Magnetic moments of RbCoVO4 (Pna21)

The starting structure is that of CsCoPO4 (Pna21), with P replaced by V, and Cs replaced by Rb.

VASP relaxed the atoms and the lattice in PBE+U, with PBE PAW potentials (O, V_pv, Co, Rb_sv), a 520 eV cutoff, Gaussian smearing of 0.05 eV, U = 3.25 eV on V d, U = 3.32 eV on Co d and 3×2×4 k-points along the computed cell's own vectors. r2SCAN was run once at that geometry, with no U, from the same starting spins. The spins are collinear and spin–orbit coupling is left out, so no moment has an orbital part. An atom's moment is the part within a sphere round it, so the atoms' moments needn't add up to the cell's. In a test, such moments on V to Ni lay typically 0.2 to 0.4 μB from measured ordered moments. In a test, a search of spin orders like the one below ended with antiparallel spins for three in four known antiferromagnets, and with parallel ones for seven in eight ferromagnets.

Computing times, on virtual CPUs of a shared server
Method | k-points | Work | Runs | Total CPU time
PBE+U (VASP) | 3×2×4 | 1 cell of 28 atoms, relaxed | 12 | 11 h
r2SCAN (VASP) | 3×2×4 | 1 cell of 28 atoms, fixed geometry | 1 | 1.7 h
A total includes any relaxation, mostly from another method's geometry, and further runs for band edges, spin states, other properties or references, whose cells and meshes can differ.

The PBE+U formation energy is against the pure elements, each relaxed by the same method but with no U on V or Co. It includes the fitted corrections of Wang et al. (2021) that the Materials Project uses: −0.687 eV for each O, −1.700 eV for each V and −1.638 eV for each Co. In a test on known compounds, such values lay typically 0.05 eV per atom from measured enthalpies, and over 0.18 in one case of ten. It doesn't show whether the crystal is stable against other compounds.

The crystal is orthorhombic (Pna21). Its 28-atom cell in JSON:
{"lattice_angstrom": [[9.042, 0.0, 0.0], [0.0, 9.771, 0.0], [0.0, 0.0, 5.7292]], "species": ["O", "O", "O", "O", "O", "O", "O", "O", "O", "O", "O", "O", "O", "O", "O", "O", "V", "V", "V", "V", "Co", "Co", "Co", "Co", "Rb", "Rb", "Rb", "Rb"], "fractional": [[0.2288, 0.4473, 0.3078], [0.7712, 0.5527, 0.8078], [0.7288, 0.0527, 0.3078], [0.2712, 0.9473, 0.8078], [0.2795, 0.0515, 0.2745], [0.7205, 0.9485, 0.7745], [0.7795, 0.4485, 0.2745], [0.2205, 0.5515, 0.7745], [0.0167, 0.0712, 0.0075], [0.9833, 0.9288, 0.5075], [0.5167, 0.4288, 0.0075], [0.4833, 0.5712, 0.5075], [0.2396, 0.7354, 0.3765], [0.7604, 0.2646, 0.8765], [0.7396, 0.7646, 0.3765], [0.2604, 0.2354, 0.8765], [0.2071, 0.0775, 0.9935], [0.7929, 0.9225, 0.4935], [0.7071, 0.4225, 0.9935], [0.2929, 0.5775, 0.4935], [0.3031, 0.4176, 0.993], [0.6969, 0.5824, 0.493], [0.8031, 0.0824, 0.993], [0.1969, 0.9176, 0.493], [0.9997, 0.2791, 0.5141], [0.0003, 0.7209, 0.0141], [0.4997, 0.2209, 0.5141], [0.5003, 0.7791, 0.0141]]}

Spin moments in μB, in the same order of atoms:
PBE+U: 0.03 −0.03 0.03 −0.03 −0.03 0.03 −0.03 0.03 0.02 −0.02 0.02 −0.02 −0.03 0.03 −0.03 0.03 0.02 −0.02 0.02 −0.02 2.65 −2.65 2.65 −2.65 0.00 0.00 0.00 0.00
r2SCAN: 0.04 −0.04 0.04 −0.04 −0.04 0.04 −0.04 0.04 0.03 −0.03 0.03 −0.03 −0.04 0.04 −0.04 0.04 0.01 −0.01 0.01 −0.01 2.59 −2.59 2.59 −2.59 0.00 0.00 0.00 0.00

Property | Method and value
Net spin moment of the 28-atom cell | PBE+U gives 0.00 μB, r2SCAN gives 0.00 μB
Formation energy | PBE+U gives −2.136 eV/atom
Volume | PBE+U gives 18.08 Å³ per atom

In PBE+U the state given has antiparallel spins that cancel, and a gap at the computed k-points. Its spins started with sizes of 4 μB on Co. The crystal was first relaxed from a start with parallel spins, and two other patterns of signs were then tried at that geometry. The lower lay 8 meV per atom of Co below the first state, so it was relaxed in its turn and is the one given. The first had parallel spins, with a net moment of 12.00 μB for this cell. So small a difference leaves the true order open. The relaxation kept the symmetry of the atoms and their starting spins. Any distortions of under 0.02 Å were then averaged out.